Nb3Cu5 (P4/mmm)

Nb3Cu5 was built from Ti3Cu5 (P4/mmm) by replacing Ti by Nb.

r2SCAN: meta-GGA DFT (VASP), gave the structure
SevenNet-l3i5: machine-learned potential, relaxed for itself
GAM: plane-wave DFT (VASP), at the r2SCAN geometry

Computing times, on virtual CPUs of a shared Intel Xeon server
Method | k-points | One run
r2SCAN (VASP) | 13×13×4 | not given
r2SCAN (GPAW) | 13×13×4 | 2.4 min on 8 CPUs
GAM (VASP) | 13×13×4 | not given
SevenNet-l3i5 | n/a | under 1 s on 1 CPU
PBEsol+DMFT (w2dynamics) | 12×12×2 | not given
One run is the wall time to compute the 8-atom cell from scratch, at fixed geometry with those k-points, plus any analysis of its bands, orbitals and charges, which differs between methods. DMFT's k-points and times are for primitive cells, which can have fewer atoms, and one run covers its bands and all the iterations of its loop.

The cell's proportions changed by 55% as it relaxed. GAM is a nonseparable gradient functional of the Minnesota family, made for molecules, including those with transition metals. The density of states is a broadened average over interpolated bands, and can be 20% or more from the value at the Fermi level itself.

The crystal is tetragonal (P4/mmm). Its primitive cell in JSON:
{"lattice_angstrom": [[2.7339, 0.0, 0.0], [0.0, 2.7339, 0.0], [0.0, 0.0, 14.9436]], "species": ["Nb", "Nb", "Nb", "Cu", "Cu", "Cu", "Cu", "Cu"], "fractional": [[0.0, 0.0, 0.0], [0.5, 0.5, 0.3688], [0.5, 0.5, 0.6312], [0.0, 0.0, 0.5], [0.0, 0.0, 0.2365], [0.0, 0.0, 0.7635], [0.5, 0.5, 0.1319], [0.5, 0.5, 0.8681]]}

Property | r2SCAN | SevenNet-l3i5 | GAM
Formation energy (eV/atom) | 0.075 | 0.132 | n/a
Volume per atom (Å³) | 13.96 | 14.41 | n/a
Bulk modulus (GPa) | n/a | 160 | n/a
Density of states at E_F (states/eV per atom) | 0.75 | n/a | 0.83

It has no band gap in r2SCAN, and the states at the Fermi level are mainly Nb d and Cu d. Dynamical mean-field theory (PBEsol+DMFT in w2dynamics; U = 3 eV and J = 0.48 eV on Nb d) describes the paramagnet at 600 K. Such results depend on U and J. The paramagnet is a Fermi liquid. It has a mass enhancement of 1.1 and no large unscreened d moment.

At 0 K, SevenNet-l3i5 finds no imaginary vibration at the zone centre. In r2SCAN it is unstable against its elements.